Relaxed structures: BiScAl2O6

In BiScAl2O6 at 4 GPa, every Sc atom was replaced by Y or Lu. Each began in the structure of BiScAl2O6, and the atoms and the lattice relaxed at 4 GPa within its symmetry.

BiYAl2O6 (I-42m), at 4 GPa, relaxed in PBEsol (VASP):
{"group": "I-42m", "cell": {"a": 5.2, "c": 7.505}, "sites": [["Al", "4d", 0, 0.5, 0.25], ["Bi", "2a", 0, 0, 0], ["O", "4c", 0, 0.5, 0], ["O", "8i", 0.1961, 0.1961, 0.7416], ["Y", "2b", 0, 0, 0.5]]}

BiLuAl2O6 (I-42m), at 4 GPa, relaxed in PBEsol (VASP):
{"group": "I-42m", "cell": {"a": 5.185, "c": 7.489}, "sites": [["Al", "4d", 0, 0.5, 0.25], ["Bi", "2a", 0, 0, 0], ["Lu", "2b", 0, 0, 0.5], ["O", "4c", 0, 0.5, 0], ["O", "8i", 0.1925, 0.1925, 0.7379]]}
